Relaxed structures: Zr2CO

Films of Zr2CO with (110) faces were cut to different thicknesses. Each has the bulk's composition, and bare surfaces. Indices refer to the conventional cell of the ordered crystal (P4/mmm). On the cubic axes of the simpler crystal in which C and O aren't told apart, (110) is of the type {100}. The in-plane lattice was held at the bulk's, and all atoms relaxed.

The (110) surface of Zr2CO (P4/mmm), 4.6 Å film, relaxed in PBEsol (Quantum ESPRESSO):
8
Lattice="4.5949 0 0 0 4.6065 0 0 0 15.3048" pbc="T T F"
O 2.297 0 6.46
C 0 2.303 6.451
Zr 0 0 6.58
Zr 2.297 2.303 6.643
Zr 2.297 0 8.662
Zr 0 2.303 8.725
O 2.297 2.303 8.845
C 0 0 8.853

The (110) surface of Zr2CO (P4/mmm), 6.9 Å film, relaxed in PBEsol (Quantum ESPRESSO):
12
Lattice="4.5949 0 0 0 4.6065 0 0 0 17.6097" pbc="T T F"
C 0 2.303 6.348
O 2.297 0 6.486
Zr 0 0 6.614
Zr 2.297 2.303 6.646
C 0 0 8.805
Zr 2.297 0 8.805
Zr 0 2.303 8.805
O 2.297 2.303 8.805
Zr 0 0 10.996
Zr 2.297 2.303 10.963
O 2.297 0 11.124
C 0 2.303 11.261

The (110) surface of Zr2CO (P4/mmm), 9.2 Å film, relaxed in PBEsol (Quantum ESPRESSO):
16
Lattice="4.5949 0 0 0 4.6065 0 0 0 19.9145" pbc="T T F"
C 0 2.303 6.358
O 2.297 0 6.528
Zr 0 0 6.592
Zr 2.297 2.303 6.645
C 0 0 8.751
Zr 2.297 0 8.813
Zr 0 2.303 8.838
O 2.297 2.303 8.826
Zr 0 0 11.077
O 2.297 0 11.088
Zr 2.297 2.303 11.101
C 0 2.303 11.163
Zr 2.297 0 13.269
Zr 0 2.303 13.323
O 2.297 2.303 13.386
C 0 0 13.556
